Relaxed structures: Sr2HfRuO6

A uniaxial stress strained Sr2HfRuO6 along [110]. Positive strain is tensile. The atoms and the rest of the lattice relaxed, so that the only stress is the imposed one.

Sr2HfRuO6 (I4/m), -2.4% uniaxial strain along [110], spin-polarized, relaxed in PBE (VASP):
{"group": "C2/m", "cell": {"a": 7.847, "b": 8.186, "c": 5.623, "beta": 134.19}, "sites": [["Hf", "2a", 0, 0, 0], ["O", "4g", 0, 0.2536, 0], ["O", "4i", 0.2039, 0.5, 0.4923], ["O", "4i", 0.2103, 0, 0.9115], ["Ru", "2b", 0, 0.5, 0], ["Sr", "4h", 0, 0.249, 0.5]]}

Sr2HfRuO6 (I4/m), -1.2% uniaxial strain along [110], spin-polarized, relaxed in PBE (VASP):
{"group": "C2/m", "cell": {"a": 7.944, "b": 8.157, "c": 5.654, "beta": 134.6}, "sites": [["Hf", "2a", 0, 0, 0], ["O", "4g", 0, 0.2537, 0], ["O", "4i", 0.206, 0.5, 0.4919], ["O", "4i", 0.2134, 0, 0.9182], ["Ru", "2b", 0, 0.5, 0], ["Sr", "4h", 0, 0.2495, 0.5]]}

Sr2HfRuO6 (I4/m), +1.2% uniaxial strain along [110], spin-polarized, relaxed in PBE (VASP):
{"group": "C2/m", "cell": {"a": 8.028, "b": 8.108, "c": 5.714, "beta": 134.6}, "sites": [["Hf", "2a", 0, 0, 0], ["O", "4g", 0, 0.2538, 0], ["O", "4i", 0.2106, 0.5, 0.492], ["O", "4i", 0.2181, 0, 0.9278], ["Ru", "2b", 0, 0.5, 0], ["Sr", "4h", 0, 0.2495, 0.5]]}

Sr2HfRuO6 (I4/m), +2.4% uniaxial strain along [110], spin-polarized, relaxed in PBE (VASP):
{"group": "C2/m", "cell": {"a": 8.015, "b": 8.086, "c": 5.743, "beta": 134.21}, "sites": [["Hf", "2a", 0, 0, 0], ["O", "4g", 0, 0.2538, 0], ["O", "4i", 0.2127, 0.5, 0.4922], ["O", "4i", 0.2195, 0, 0.9305], ["Ru", "2b", 0, 0.5, 0], ["Sr", "4h", 0, 0.2489, 0.5]]}

Sr2HfRuO6 (I4/m), +2.4% uniaxial strain along [110], other dimensions held, spin-polarized, relaxed in PBE (VASP):
{"group": "C2/m", "cell": {"a": 8.04, "b": 8.131, "c": 5.754, "beta": 134.32}, "sites": [["Hf", "2a", 0, 0, 0], ["O", "4g", 0, 0.2538, 0], ["O", "4i", 0.2128, 0.5, 0.4922], ["O", "4i", 0.2197, 0, 0.9311], ["Ru", "2b", 0, 0.5, 0], ["Sr", "4h", 0, 0.2491, 0.5]]}
